Relaxed structures: Bi4O7

In Bi4O7, every Bi atom was replaced by P, As or Sb. Each began in the structure of Bi4O7, and the atoms and the lattice relaxed within its symmetry.

Bi4O7 (P-1), relaxed in LDA (VASP):
{"group": "P-1", "cell": {"a": 6.661, "b": 6.81, "c": 7.773, "alpha": 73.0, "beta": 89.35, "gamma": 78.79}, "sites": [["Bi", "1a", 0, 0, 0], ["Bi", "1b", 0, 0, 0.5], ["Bi", "2i", 0.2646, 0.4736, 0.3845], ["Bi", "2i", 0.2667, 0.4966, 0.8833], ["Bi", "2i", 0.4695, 0.003, 0.7553], ["O", "2i", 0.084, 0.675, 0.5357], ["O", "2i", 0.1071, 0.6769, 0.1266], ["O", "2i", 0.1154, 0.9076, 0.7735], ["O", "2i", 0.2858, 0.0889, 0.0162], ["O", "2i", 0.2959, 0.0528, 0.4458], ["O", "2i", 0.4632, 0.3716, 0.6809], ["O", "2i", 0.4684, 0.3499, 0.1405]]}

Bi4O7 (P-1), relaxed in r2SCAN+D3(BJ)-ATM (our DFT code):
{"group": "P-1", "cell": {"a": 6.738, "b": 6.97, "c": 7.798, "alpha": 72.63, "beta": 88.83, "gamma": 76.81}, "sites": [["Bi", "1a", 0, 0, 0], ["Bi", "1b", 0, 0, 0.5], ["Bi", "2i", 0.263, 0.486, 0.3819], ["Bi", "2i", 0.2727, 0.5158, 0.8766], ["Bi", "2i", 0.481, 0.0073, 0.7579], ["O", "2i", 0.0981, 0.6804, 0.5349], ["O", "2i", 0.1061, 0.6824, 0.1308], ["O", "2i", 0.1112, 0.9107, 0.7735], ["O", "2i", 0.2844, 0.0702, 0.0233], ["O", "2i", 0.2879, 0.0442, 0.4385], ["O", "2i", 0.4742, 0.3391, 0.1328], ["O", "2i", 0.4751, 0.3759, 0.6903]]}

Bi4O7 (P-1), relaxed in r2SCAN-L (VASP):
{"group": "P-1", "cell": {"a": 6.769, "b": 6.981, "c": 7.848, "alpha": 72.75, "beta": 88.97, "gamma": 77.44}, "sites": [["Bi", "1a", 0, 0, 0], ["Bi", "1b", 0, 0, 0.5], ["Bi", "2i", 0.2625, 0.4856, 0.3814], ["Bi", "2i", 0.2728, 0.5101, 0.8779], ["Bi", "2i", 0.4795, 0.005, 0.7574], ["O", "2i", 0.0957, 0.679, 0.5355], ["O", "2i", 0.1059, 0.6806, 0.1294], ["O", "2i", 0.1132, 0.9104, 0.7733], ["O", "2i", 0.2847, 0.0757, 0.0209], ["O", "2i", 0.2897, 0.0482, 0.4404], ["O", "2i", 0.4724, 0.3737, 0.6887], ["O", "2i", 0.4727, 0.3417, 0.1341]]}

Bi4O7 (P-1), relaxed in HSE06 (our DFT code):
{"group": "P-1", "cell": {"a": 6.78, "b": 7.054, "c": 7.785, "alpha": 72.72, "beta": 88.68, "gamma": 76.2}, "sites": [["Bi", "1a", 0, 0, 0], ["Bi", "1b", 0, 0, 0.5], ["Bi", "2i", 0.263, 0.4956, 0.3781], ["Bi", "2i", 0.2762, 0.5278, 0.8702], ["Bi", "2i", 0.4906, 0.0048, 0.7599], ["O", "2i", 0.1046, 0.6878, 0.1305], ["O", "2i", 0.1096, 0.9139, 0.7728], ["O", "2i", 0.1119, 0.6863, 0.5353], ["O", "2i", 0.2803, 0.051, 0.4336], ["O", "2i", 0.2837, 0.0603, 0.0251], ["O", "2i", 0.4734, 0.3373, 0.131], ["O", "2i", 0.4781, 0.3763, 0.6927]]}

As4O7 (P-1), relaxed in PBEsol (our DFT code) (doubtful: two programs disagree under PBEsol):
{"group": "P-1", "cell": {"a": 6.507, "b": 6.826, "c": 7.024, "alpha": 76.39, "beta": 89.86, "gamma": 71.05}, "sites": [["As", "1a", 0, 0, 0], ["As", "1b", 0, 0, 0.5], ["As", "2i", 0.2582, 0.5415, 0.3741], ["As", "2i", 0.2857, 0.5718, 0.9047], ["As", "2i", 0.4444, 0.9503, 0.2599], ["O", "2i", 0.0885, 0.714, 0.5071], ["O", "2i", 0.1027, 0.9231, 0.7707], ["O", "2i", 0.1268, 0.7017, 0.1103], ["O", "2i", 0.2559, 0.0397, 0.0444], ["O", "2i", 0.2654, 0.0233, 0.4443], ["O", "2i", 0.4749, 0.3482, 0.1141], ["O", "2i", 0.477, 0.6547, 0.3331]]}

As4O7 (P-1), relaxed in HSE06 (our DFT code):
{"group": "P-1", "cell": {"a": 6.967, "b": 6.973, "c": 7.261, "alpha": 113.27, "beta": 102.1, "gamma": 90.02}, "sites": [["As", "1a", 0, 0, 0], ["As", "1d", 0.5, 0, 0], ["As", "2i", 0.0938, 0.702, 0.5761], ["As", "2i", 0.2653, 0.4162, 0.0685], ["As", "2i", 0.3663, 0.2547, 0.4375], ["O", "2i", 0.0494, 0.2394, 0.9755], ["O", "2i", 0.1053, 0.4813, 0.6426], ["O", "2i", 0.1055, 0.1348, 0.2899], ["O", "2i", 0.2295, 0.9043, 0.9264], ["O", "2i", 0.332, 0.4561, 0.342], ["O", "2i", 0.4478, 0.2488, 0.991], ["O", "2i", 0.4991, 0.9079, 0.7288]]}

As4O7 (P-1), relaxed in LDA (CP2K):
{"group": "P-1", "cell": {"a": 6.234, "b": 6.55, "c": 6.983, "alpha": 75.49, "beta": 89.6, "gamma": 73.16}, "sites": [["As", "1a", 0, 0, 0], ["As", "1b", 0, 0, 0.5], ["As", "2i", 0.2645, 0.5225, 0.3831], ["As", "2i", 0.2757, 0.5646, 0.9044], ["As", "2i", 0.4663, 0.9642, 0.2549], ["O", "2i", 0.0873, 0.7038, 0.5128], ["O", "2i", 0.1046, 0.9213, 0.7706], ["O", "2i", 0.1241, 0.6965, 0.1139], ["O", "2i", 0.2656, 0.0503, 0.0396], ["O", "2i", 0.2755, 0.0296, 0.443], ["O", "2i", 0.4741, 0.3427, 0.1195], ["O", "2i", 0.4934, 0.6485, 0.3329]]}

Sb4O7 (P-1), relaxed in PBEsol (our DFT code):
{"group": "P-1", "cell": {"a": 6.58, "b": 7.337, "c": 7.388, "alpha": 68.1, "beta": 84.99, "gamma": 75.59}, "sites": [["O", "2i", 0.0952, 0.7061, 0.1514], ["O", "2i", 0.1187, 0.9364, 0.7657], ["O", "2i", 0.2088, 0.7418, 0.5222], ["O", "2i", 0.2126, 0.1475, 0.3701], ["O", "2i", 0.2866, 0.0449, 0.0203], ["O", "2i", 0.477, 0.4063, 0.7056], ["O", "2i", 0.4806, 0.324, 0.1191], ["Sb", "1a", 0, 0, 0], ["Sb", "1b", 0, 0, 0.5], ["Sb", "2i", 0.2503, 0.5255, 0.4002], ["Sb", "2i", 0.2785, 0.5565, 0.8617], ["Sb", "2i", 0.4671, 0.0209, 0.2387]]}

Sb4O7 (P-1), relaxed in LDA (VASP):
{"group": "P-1", "cell": {"a": 6.504, "b": 7.174, "c": 7.317, "alpha": 67.27, "beta": 84.56, "gamma": 75.88}, "sites": [["O", "2i", 0.094, 0.6989, 0.1545], ["O", "2i", 0.1217, 0.9374, 0.7651], ["O", "2i", 0.208, 0.7383, 0.5232], ["O", "2i", 0.2129, 0.1525, 0.3602], ["O", "2i", 0.2908, 0.0447, 0.0174], ["O", "2i", 0.4787, 0.4046, 0.707], ["O", "2i", 0.4868, 0.3215, 0.117], ["Sb", "1a", 0, 0, 0], ["Sb", "1b", 0, 0, 0.5], ["Sb", "2i", 0.2511, 0.5137, 0.4077], ["Sb", "2i", 0.2745, 0.5472, 0.8706], ["Sb", "2i", 0.4757, 0.0113, 0.2411]]}

Sb4O7 (P-1), relaxed in r2SCAN+D3(BJ)-ATM (our DFT code):
{"group": "P-1", "cell": {"a": 6.595, "b": 7.356, "c": 7.373, "alpha": 67.69, "beta": 84.89, "gamma": 75.73}, "sites": [["O", "2i", 0.0965, 0.7085, 0.1525], ["O", "2i", 0.1144, 0.9416, 0.7641], ["O", "2i", 0.2085, 0.1501, 0.3663], ["O", "2i", 0.2091, 0.7461, 0.5183], ["O", "2i", 0.2836, 0.0463, 0.0228], ["O", "2i", 0.4822, 0.4121, 0.7062], ["O", "2i", 0.4842, 0.3222, 0.1148], ["Sb", "1a", 0, 0, 0], ["Sb", "1b", 0, 0, 0.5], ["Sb", "2i", 0.2445, 0.5306, 0.4017], ["Sb", "2i", 0.2841, 0.5517, 0.8628], ["Sb", "2i", 0.459, 0.0243, 0.2398]]}

Sb4O7 (P-1), relaxed in r2SCAN-L (VASP):
{"group": "P-1", "cell": {"a": 6.626, "b": 7.396, "c": 7.401, "alpha": 67.97, "beta": 84.96, "gamma": 75.58}, "sites": [["O", "2i", 0.0974, 0.7088, 0.1512], ["O", "2i", 0.1167, 0.9399, 0.7644], ["O", "2i", 0.2078, 0.1508, 0.367], ["O", "2i", 0.2112, 0.7461, 0.5189], ["O", "2i", 0.2838, 0.0468, 0.0215], ["O", "2i", 0.4796, 0.4107, 0.7057], ["O", "2i", 0.4812, 0.3241, 0.1158], ["Sb", "1a", 0, 0, 0], ["Sb", "1b", 0, 0, 0.5], ["Sb", "2i", 0.2468, 0.5311, 0.4003], ["Sb", "2i", 0.2829, 0.555, 0.8612], ["Sb", "2i", 0.4589, 0.0258, 0.2389]]}

Sb4O7 (P-1), relaxed in HSE06 (our DFT code):
{"group": "P-1", "cell": {"a": 6.654, "b": 7.39, "c": 7.487, "alpha": 68.82, "beta": 75.39, "gamma": 85.58}, "sites": [["O", "2i", 0.1045, 0.1468, 0.7173], ["O", "2i", 0.1109, 0.7639, 0.9418], ["O", "2i", 0.2071, 0.3763, 0.1452], ["O", "2i", 0.2097, 0.5174, 0.7502], ["O", "2i", 0.276, 0.0254, 0.0502], ["O", "2i", 0.4762, 0.1158, 0.3259], ["O", "2i", 0.4797, 0.7024, 0.4174], ["Sb", "1a", 0, 0, 0], ["Sb", "1c", 0, 0.5, 0], ["Sb", "2i", 0.2445, 0.3946, 0.5423], ["Sb", "2i", 0.2884, 0.8532, 0.5634], ["Sb", "2i", 0.4481, 0.2369, 0.0365]]}

Sb4O7 (P-1), held on the lattice of Bi4O7, relaxed in r2SCAN (our DFT code):
{"group": "P-1", "cell": {"a": 6.767, "b": 7.01, "c": 7.816, "alpha": 72.67, "beta": 88.79, "gamma": 76.67}, "sites": [["O", "2i", 0.0997, 0.9382, 0.7645], ["O", "2i", 0.1085, 0.7067, 0.1312], ["O", "2i", 0.1636, 0.7191, 0.5224], ["O", "2i", 0.2435, 0.0991, 0.4036], ["O", "2i", 0.2677, 0.0624, 0.0311], ["O", "2i", 0.4733, 0.3297, 0.1112], ["O", "2i", 0.4922, 0.3986, 0.7029], ["Sb", "1a", 0, 0, 0], ["Sb", "1b", 0, 0, 0.5], ["Sb", "2i", 0.2399, 0.5329, 0.3673], ["Sb", "2i", 0.299, 0.5367, 0.8541], ["Sb", "2i", 0.4548, 0.0233, 0.2365]]}

Sb4O7 (P-1), held on the lattice of Bi4O7, relaxed in PBEsol (our DFT code):
{"group": "P-1", "cell": {"a": 6.718, "b": 6.904, "c": 7.807, "alpha": 72.92, "beta": 89.18, "gamma": 78.08}, "sites": [["O", "2i", 0.098, 0.9328, 0.7667], ["O", "2i", 0.102, 0.6988, 0.1279], ["O", "2i", 0.1312, 0.7019, 0.5249], ["O", "2i", 0.2648, 0.0712, 0.4179], ["O", "2i", 0.275, 0.0633, 0.0287], ["O", "2i", 0.4721, 0.3342, 0.1145], ["O", "2i", 0.4919, 0.3787, 0.7061], ["Sb", "1a", 0, 0, 0], ["Sb", "1b", 0, 0, 0.5], ["Sb", "2i", 0.2405, 0.5258, 0.3642], ["Sb", "2i", 0.2981, 0.5163, 0.8645], ["Sb", "2i", 0.4736, 0.0106, 0.2388]]}

Sb4O7 (P-1), held on the lattice of Bi4O7, relaxed in HSE06 (our DFT code):
{"group": "P-1", "cell": {"a": 6.779, "b": 7.056, "c": 7.785, "alpha": 72.69, "beta": 88.69, "gamma": 76.23}, "sites": [["O", "2i", 0.0992, 0.9382, 0.7641], ["O", "2i", 0.1098, 0.7098, 0.1318], ["O", "2i", 0.1676, 0.7221, 0.5224], ["O", "2i", 0.2398, 0.1013, 0.4036], ["O", "2i", 0.265, 0.0619, 0.0318], ["O", "2i", 0.4712, 0.3298, 0.1132], ["O", "2i", 0.4919, 0.4017, 0.7016], ["Sb", "1a", 0, 0, 0], ["Sb", "1b", 0, 0, 0.5], ["Sb", "2i", 0.2405, 0.5362, 0.3673], ["Sb", "2i", 0.3002, 0.5445, 0.8495], ["Sb", "2i", 0.4495, 0.0277, 0.2356]]}

Sb4O7 (P-1), held on the lattice of Bi4O7, relaxed in LDA (CP2K):
{"group": "P-1", "cell": {"a": 6.69, "b": 6.855, "c": 7.78, "alpha": 73.11, "beta": 89.32, "gamma": 78.44}, "sites": [["O", "2i", 0.0997, 0.9277, 0.7684], ["O", "2i", 0.1029, 0.6937, 0.1255], ["O", "2i", 0.1171, 0.6934, 0.5276], ["O", "2i", 0.2742, 0.0572, 0.4259], ["O", "2i", 0.2793, 0.0654, 0.0252], ["O", "2i", 0.4707, 0.3375, 0.119], ["O", "2i", 0.4892, 0.3709, 0.704], ["Sb", "1a", 0, 0, 0], ["Sb", "1b", 0, 0, 0.5], ["Sb", "2i", 0.2434, 0.5196, 0.3654], ["Sb", "2i", 0.2934, 0.5107, 0.8693], ["Sb", "2i", 0.4852, 0.0035, 0.2405]]}
